Au5In (Pmm2)

This crystal was modelled from Ag5In (Pmm2; itself made from Ag by substitution) by replacing Ag by Au.

We optimised the atoms and lattice with plane-wave PBEsol in VASP, keeping the symmetry.

Computing times, on virtual CPUs of a shared server
Method | k-points | One run
PBEsol (VASP) | 11×7×2 | 3 min on 4 CPUs
MS2 (VASP) | 11×7×2 | 4 min on 8 CPUs
One run is the wall time to compute the 12-atom cell from scratch, at fixed geometry with those k-points, plus any analysis of its bands, orbitals and charges, which differs between methods.

A machine-learned potential finds that this structure, once disturbed, distorts and gains at least 20 meV per atom. The density of states is a broadened average over interpolated bands, and can be 20% or more from the value at the Fermi level itself.

Property | PBEsol
Formation energy (eV/atom) | −0.034
Volume per atom (Å³) | 17.78
Density of states within 0.4 eV of E_F (states/eV per atom) | 0.31

It has no band gap in PBEsol. The machine-learned potential PET-OMat-S has no result, as it relaxes the crystal to another structure.

The crystal is orthorhombic (Pmm2). Its primitive cell in extended XYZ format, in Å:
12
Lattice="3.0736 0 0 0 4.6799 0 0 0 14.835" pbc="T T T"
Au 1.537 0 13.975
Au 1.537 2.34 10.614
Au 0 0 11.401
Au 0 2.34 8.241
Au 1.537 0 8.941
Au 1.537 2.34 5.888
Au 0 0 6.527
Au 0 2.34 3.503
Au 1.537 0 4.128
Au 0 0 1.665
In 0 2.34 13.046
In 1.537 2.34 1.081